Relaxed structures: PtSi

Shear strain was applied to PtSi between [001] and [100]. The strain is the decrease of the right angle between them, in hundredths of a radian. Only the atoms relaxed in the strained cells.

PtSi (Pnma), +1.5% shear strain between [001] and [100], relaxed in PBE:
{"group": "P2_1/m", "cell": {"a": 5.654, "b": 3.63, "c": 5.996, "beta": 90.86}, "sites": [["Pt", "2e", 0.0058, 0.25, 0.8059], ["Pt", "2e", 0.4946, 0.75, 0.3068], ["Si", "2e", 0.1792, 0.75, 0.5831], ["Si", "2e", 0.3225, 0.25, 0.0827]]}

PtSi (Pnma), +3% shear strain between [001] and [100], relaxed in PBE:
{"group": "P2_1/m", "cell": {"a": 5.655, "b": 3.63, "c": 5.996, "beta": 91.72}, "sites": [["Pt", "2e", 0.0059, 0.25, 0.8055], ["Pt", "2e", 0.495, 0.75, 0.3072], ["Si", "2e", 0.1799, 0.75, 0.5835], ["Si", "2e", 0.3234, 0.25, 0.0826]]}

PtSi (Pnma), +4.5% shear strain between [001] and [100], relaxed in PBE:
{"group": "P2_1/m", "cell": {"a": 5.656, "b": 3.63, "c": 5.997, "beta": 92.58}, "sites": [["Pt", "2e", 0.0059, 0.25, 0.8051], ["Pt", "2e", 0.4955, 0.75, 0.3077], ["Si", "2e", 0.1806, 0.75, 0.5839], ["Si", "2e", 0.3244, 0.25, 0.0825]]}
